Computed properties of KRbAuBr3F (Pm)

KRbAuBr3F was modelled from Rb2AgBr3Cl (Amm2) by replacing Ag by Au, then replacing 50% of the Rb by K in an ordered pattern, then replacing Cl by F.

How was it computed?
The DFT code relaxed the cell in r2SCAN, with the DFT code's soft PAW datasets, plane waves to 500 eV, Gaussian smearing of 0.1 eV. A copy was also relaxed with the hybrid HSE06 and PBEsol.

Computing times, on virtual CPUs of a shared AMD EPYC server
Method | k-points | One run
r2SCAN | 8×5×5 | 1.8 min on 1 CPU
PBEsol | 8×5×5 | 61 s on 1 CPU
HSE06 | 7×4×4 | 1.9 min on 2 CPUs
One run is the wall time to compute the 7-atom cell from scratch, at fixed geometry with those k-points, plus any analysis of its bands, orbitals and charges, which differs between methods.

The formation energy's elemental references include the Br2 molecule. HSE06 tends to make a metal's bands too wide and its moments too large, so a GGA is often nearer to measurement. The density of states is a broadened average over interpolated bands, and can be 20% or more from the value at the Fermi level itself.

What does the calculation predict?
Property | Method and value
Formation energy (eV/atom) | r2SCAN gives −1.532, HSE06 gives −1.380, PBEsol gives −1.378
Volume per atom (Å³) | r2SCAN gives 30.16, HSE06 gives 31.30, PBEsol gives 29.34
Bulk modulus (GPa) | HSE06 gives 12, PBEsol gives 14
Density of states at E_F (states/eV per atom) | r2SCAN gives 0.43, HSE06 gives 0.39, PBEsol gives 0.39
Shear modulus (GPa) | HSE06 gives 6, PBEsol gives 7

It has no band gap in r2SCAN, and the states at the Fermi level are mainly Br p and Au d. It has none in HSE06 either.

What is known of its stability?
At 0 K, r2SCAN finds no imaginary vibration at the zone centre.

Where are the atoms?
The crystal is monoclinic (Pm). Its primitive cell in POSCAR format:
KRbAuBr3F
1.0
4.0631 0 0
0 4.7458 5.6594
0 -4.5859 5.4797
F Br K Rb Au
1 3 1 1 1
Direct
0.5 0.9427 0.9576
0.5 0.5281 0.5155
0.5 0.4919 0.0332
0.5 0.0246 0.4778
0 0.7944 0.2036
0 0.2048 0.8006
0.5 0.7494 0.7478